Relaxed structures: LaGaGe

In LaGaGe, every Ga atom was replaced by Al, Cd, In or Pb. Each began in the structure of LaGaGe, and the atoms and the lattice relaxed within its symmetry.

LaAlGe (P-6m2), relaxed in PBE (GPAW):
{"group": "P-6m2", "cell": {"a": 4.327, "c": 4.406}, "sites": [["Al", "1f", "2/3", "1/3", 0.5], ["Ge", "1d", "1/3", "2/3", 0.5], ["La", "1a", 0, 0, 0]]}

LaAlGe (P-6m2), held on the lattice of LaGaGe, relaxed in PBE (GPAW):
{"group": "P-6m2", "cell": {"a": 4.361, "c": 4.325}, "sites": [["Al", "1f", "2/3", "1/3", 0.5], ["Ge", "1d", "1/3", "2/3", 0.5], ["La", "1a", 0, 0, 0]]}
